Relaxed structures: Ba2MgAu

Films of Ba2MgAu with (110) faces were cut to different thicknesses. Each has the bulk's composition, and bare surfaces. Indices refer to the conventional cell of the ordered crystal (P4/mmm). The in-plane lattice was held at the bulk's, and all atoms relaxed.

Ba2MgAu (P4/mmm), relaxed in r2SCAN:
{"group": "P4/mmm", "cell": {"a": 4.084, "c": 8.753}, "sites": [["Au", "1d", 0.5, 0.5, 0.5], ["Ba", "2g", 0, 0, 0.282], ["Mg", "1c", 0.5, 0.5, 0]]}

Ba2MgAu (P4/mmm), relaxed in PBEsol:
{"group": "P4/mmm", "cell": {"a": 4.008, "c": 8.557}, "sites": [["Au", "1d", 0.5, 0.5, 0.5], ["Ba", "2g", 0, 0, 0.283], ["Mg", "1c", 0.5, 0.5, 0]]}

Ba2MgAu (P4/mmm), relaxed in r2SCAN+SOC:
{"group": "P4/mmm", "cell": {"a": 4.073, "c": 8.748}, "sites": [["Au", "1d", 0.5, 0.5, 0.5], ["Ba", "2g", 0, 0, 0.2836], ["Mg", "1c", 0.5, 0.5, 0]]}

The (110) surface of Ba2MgAu (P4/mmm), 5.7 Å film, relaxed in r2SCAN:
8
Lattice="8.749 0 0 0 5.776 0 0 0 15.8437" pbc="T T F"
Ba 2.447 2.888 6.333
Ba 6.302 2.888 6.333
Au 4.375 0 6.919
Mg 0 0 7.005
Mg 0 2.888 8.839
Au 4.375 2.888 8.925
Ba 2.447 0 9.51
Ba 6.302 0 9.51

The (110) surface of Ba2MgAu (P4/mmm), 5.7 Å film, relaxed in PBEsol:
8
Lattice="8.5593 0 0 0 5.6682 0 0 0 15.8437" pbc="T T F"
Ba 2.392 2.834 6.349
Ba 6.167 2.834 6.349
Mg 0 0 7
Au 4.28 0 6.956
Mg 0 2.834 8.844
Au 4.28 2.834 8.888
Ba 2.392 0 9.495
Ba 6.167 0 9.495

The (110) surface of Ba2MgAu (P4/mmm), 8.5 Å film, relaxed in r2SCAN:
12
Lattice="8.749 0 0 0 5.776 0 0 0 18.6874" pbc="T T F"
Ba 2.411 2.888 6.393
Ba 6.338 2.888 6.393
Au 4.375 0 6.639
Mg 0 0 6.887
Ba 2.555 0 9.344
Ba 6.194 0 9.344
Mg 0 2.888 9.344
Au 4.375 2.888 9.344
Mg 0 0 11.8
Au 4.375 0 12.049
Ba 2.411 2.888 12.295
Ba 6.338 2.888 12.295

The (110) surface of Ba2MgAu (P4/mmm), 8.5 Å film, relaxed in PBEsol:
12
Lattice="8.5593 0 0 0 5.6682 0 0 0 18.6874" pbc="T T F"
Ba 2.373 2.834 6.431
Ba 6.186 2.834 6.431
Au 4.28 0 6.685
Mg 0 0 6.916
Ba 2.494 0 9.344
Ba 6.065 0 9.344
Mg 0 2.834 9.344
Au 4.28 2.834 9.344
Mg 0 0 11.772
Au 4.28 0 12.002
Ba 2.373 2.834 12.256
Ba 6.186 2.834 12.256

The (110) surface of Ba2MgAu (P4/mmm), 11.4 Å film, relaxed in r2SCAN:
16
Lattice="8.749 0 0 0 5.776 0 0 0 21.5311" pbc="T T F"
Ba 2.428 2.888 6.322
Ba 6.321 2.888 6.322
Au 4.375 0 6.731
Mg 0 0 6.879
Mg 0 2.888 9.02
Au 4.375 2.888 9.121
Ba 2.501 0 9.407
Ba 6.248 0 9.407
Ba 2.501 2.888 12.124
Ba 6.248 2.888 12.124
Au 4.375 0 12.411
Mg 0 0 12.511
Mg 0 2.888 14.653
Au 4.375 2.888 14.8
Ba 2.428 0 15.209
Ba 6.321 0 15.209

The (110) surface of Ba2MgAu (P4/mmm), 11.4 Å film, relaxed in PBEsol:
16
Lattice="8.5593 0 0 0 5.6682 0 0 0 21.5311" pbc="T T F"
Ba 2.378 2.834 6.389
Ba 6.182 2.834 6.389
Au 4.28 0 6.819
Mg 0 0 6.964
Mg 0 2.834 9.097
Au 4.28 2.834 9.106
Ba 2.456 0 9.447
Ba 6.104 0 9.447
Ba 2.456 2.834 12.084
Ba 6.104 2.834 12.084
Mg 0 0 12.434
Au 4.28 0 12.425
Mg 0 2.834 14.567
Au 4.28 2.834 14.712
Ba 2.378 0 15.142
Ba 6.182 0 15.142

The (110) surface of Ba2MgAu (P4/mmm), 11.4 Å film, relaxed in r2SCAN+SOC:
16
Lattice="8.7471 0 0 0 5.7606 0 0 0 21.5311" pbc="T T F"
Ba 2.439 2.88 6.335
Ba 6.308 2.88 6.335
Au 4.374 0 6.737
Mg 0 0 6.895
Mg 0 2.88 9.024
Au 4.374 2.88 9.117
Ba 2.513 0 9.413
Ba 6.234 0 9.413
Ba 2.513 2.88 12.118
Ba 6.234 2.88 12.118
Au 4.374 0 12.414
Mg 0 0 12.507
Mg 0 2.88 14.636
Au 4.374 2.88 14.794
Ba 2.439 0 15.196
Ba 6.308 0 15.196
